Relaxed structures: Cd2Zn3S5

In Cd2Zn3S5, every S atom was replaced by O, Se or Te. Each began in the structure of Cd2Zn3S5, and the atoms and the lattice relaxed within its symmetry.

Cd2Zn3S5 (R3m), relaxed in r2SCAN (our DFT code):
{"group": "R3m", "cell": {"a": 3.929, "c": 48.889}, "sites": [["Cd", "3a", 0, 0, 0.4708], ["Cd", "3a", 0, 0, 0.7312], ["S", "3a", 0, 0, 0.0434], ["S", "3a", 0, 0, 0.3145], ["S", "3a", 0, 0, 0.5225], ["S", "3a", 0, 0, 0.7827], ["S", "3a", 0, 0, 0.9184], ["Zn", "3a", 0, 0, 0.2667], ["Zn", "3a", 0, 0, 0.8707], ["Zn", "3a", 0, 0, 0.9959]]}

Cd2Zn3S5 (R3m), relaxed in PBEsol (our DFT code):
{"group": "R3m", "cell": {"a": 3.901, "c": 48.491}, "sites": [["Cd", "3a", 0, 0, 0.4707], ["Cd", "3a", 0, 0, 0.7313], ["S", "3a", 0, 0, 0.0435], ["S", "3a", 0, 0, 0.3146], ["S", "3a", 0, 0, 0.5224], ["S", "3a", 0, 0, 0.7827], ["S", "3a", 0, 0, 0.9184], ["Zn", "3a", 0, 0, 0.2666], ["Zn", "3a", 0, 0, 0.8706], ["Zn", "3a", 0, 0, 0.9959]]}

Cd2Zn3S5 (R3m), relaxed in LDA (CP2K):
{"group": "R3m", "cell": {"a": 3.869, "c": 48.246}, "sites": [["Cd", "3a", 0, 0, 0.2688], ["Cd", "3a", 0, 0, 0.529], ["S", "3a", 0, 0, 0.0816], ["S", "3a", 0, 0, 0.2173], ["S", "3a", 0, 0, 0.4772], ["S", "3a", 0, 0, 0.6856], ["S", "3a", 0, 0, 0.9569], ["Zn", "3a", 0, 0, 0.0044], ["Zn", "3a", 0, 0, 0.1292], ["Zn", "3a", 0, 0, 0.7334]]}

Cd2Zn3O5 (R3m), relaxed in r2SCAN (our DFT code):
{"group": "R3m", "cell": {"a": 3.335, "c": 41.889}, "sites": [["Cd", "3a", 0, 0, 0.2695], ["Cd", "3a", 0, 0, 0.5279], ["O", "3a", 0, 0, 0.0809], ["O", "3a", 0, 0, 0.2177], ["O", "3a", 0, 0, 0.4754], ["O", "3a", 0, 0, 0.6865], ["O", "3a", 0, 0, 0.9592], ["Zn", "3a", 0, 0, 0.0055], ["Zn", "3a", 0, 0, 0.1276], ["Zn", "3a", 0, 0, 0.7331]]}

Cd2Zn3O5 (R3m), relaxed in PBEsol (our DFT code):
{"group": "R3m", "cell": {"a": 3.327, "c": 41.805}, "sites": [["Cd", "3a", 0, 0, 0.4722], ["Cd", "3a", 0, 0, 0.7306], ["O", "3a", 0, 0, 0.0409], ["O", "3a", 0, 0, 0.3135], ["O", "3a", 0, 0, 0.5245], ["O", "3a", 0, 0, 0.7823], ["O", "3a", 0, 0, 0.9191], ["Zn", "3a", 0, 0, 0.2668], ["Zn", "3a", 0, 0, 0.8722], ["Zn", "3a", 0, 0, 0.9946]]}

Cd2Zn3Se5 (R3m), relaxed in r2SCAN (our DFT code):
{"group": "R3m", "cell": {"a": 4.121, "c": 51.172}, "sites": [["Cd", "3a", 0, 0, 0.2687], ["Cd", "3a", 0, 0, 0.5296], ["Se", "3a", 0, 0, 0.0818], ["Se", "3a", 0, 0, 0.2172], ["Se", "3a", 0, 0, 0.4779], ["Se", "3a", 0, 0, 0.6853], ["Se", "3a", 0, 0, 0.956], ["Zn", "3a", 0, 0, 0.0038], ["Zn", "3a", 0, 0, 0.1297], ["Zn", "3a", 0, 0, 0.7333]]}

Cd2Zn3Se5 (R3m), relaxed in PBEsol (our DFT code):
{"group": "R3m", "cell": {"a": 4.095, "c": 50.784}, "sites": [["Cd", "3a", 0, 0, 0.4703], ["Cd", "3a", 0, 0, 0.7314], ["Se", "3a", 0, 0, 0.0441], ["Se", "3a", 0, 0, 0.3148], ["Se", "3a", 0, 0, 0.522], ["Se", "3a", 0, 0, 0.7828], ["Se", "3a", 0, 0, 0.9182], ["Zn", "3a", 0, 0, 0.2666], ["Zn", "3a", 0, 0, 0.8702], ["Zn", "3a", 0, 0, 0.9962]]}

Cd2Zn3Te5 (R3m), relaxed in r2SCAN (our DFT code):
{"group": "R3m", "cell": {"a": 4.435, "c": 54.926}, "sites": [["Cd", "3a", 0, 0, 0.2684], ["Cd", "3a", 0, 0, 0.5302], ["Te", "3a", 0, 0, 0.082], ["Te", "3a", 0, 0, 0.2171], ["Te", "3a", 0, 0, 0.4787], ["Te", "3a", 0, 0, 0.685], ["Te", "3a", 0, 0, 0.9551], ["Zn", "3a", 0, 0, 0.0032], ["Zn", "3a", 0, 0, 0.1302], ["Zn", "3a", 0, 0, 0.7334]]}

Cd2Zn3Te5 (R3m), relaxed in PBEsol (our DFT code):
{"group": "R3m", "cell": {"a": 4.397, "c": 54.393}, "sites": [["Cd", "3a", 0, 0, 0.2683], ["Cd", "3a", 0, 0, 0.5302], ["Te", "3a", 0, 0, 0.082], ["Te", "3a", 0, 0, 0.2171], ["Te", "3a", 0, 0, 0.4787], ["Te", "3a", 0, 0, 0.6849], ["Te", "3a", 0, 0, 0.955], ["Zn", "3a", 0, 0, 0.0032], ["Zn", "3a", 0, 0, 0.1304], ["Zn", "3a", 0, 0, 0.7335]]}

Cd2Zn3Te5 (R3m), relaxed in LDA (CP2K):
{"group": "R3m", "cell": {"a": 4.367, "c": 54.066}, "sites": [["Cd", "3a", 0, 0, 0.2683], ["Cd", "3a", 0, 0, 0.5301], ["Te", "3a", 0, 0, 0.082], ["Te", "3a", 0, 0, 0.2171], ["Te", "3a", 0, 0, 0.4786], ["Te", "3a", 0, 0, 0.685], ["Te", "3a", 0, 0, 0.9551], ["Zn", "3a", 0, 0, 0.0033], ["Zn", "3a", 0, 0, 0.1303], ["Zn", "3a", 0, 0, 0.7335]]}

Cd2Zn3Se5 (R3m), held on the lattice of Cd2Zn3S5, relaxed in r2SCAN (our DFT code):
{"group": "R3m", "cell": {"a": 3.929, "c": 48.89}, "sites": [["Cd", "3a", 0, 0, 0.4714], ["Cd", "3a", 0, 0, 0.7316], ["Se", "3a", 0, 0, 0.0432], ["Se", "3a", 0, 0, 0.3145], ["Se", "3a", 0, 0, 0.5227], ["Se", "3a", 0, 0, 0.7827], ["Se", "3a", 0, 0, 0.9184], ["Zn", "3a", 0, 0, 0.2663], ["Zn", "3a", 0, 0, 0.8704], ["Zn", "3a", 0, 0, 0.9954]]}

Cd2Zn3Se5 (R3m), held on the lattice of Cd2Zn3S5, relaxed in PBEsol (our DFT code):
{"group": "R3m", "cell": {"a": 3.901, "c": 48.491}, "sites": [["Cd", "3a", 0, 0, 0.2683], ["Cd", "3a", 0, 0, 0.5286], ["Se", "3a", 0, 0, 0.0816], ["Se", "3a", 0, 0, 0.2173], ["Se", "3a", 0, 0, 0.4773], ["Se", "3a", 0, 0, 0.6854], ["Se", "3a", 0, 0, 0.9567], ["Zn", "3a", 0, 0, 0.0046], ["Zn", "3a", 0, 0, 0.1298], ["Zn", "3a", 0, 0, 0.7338]]}
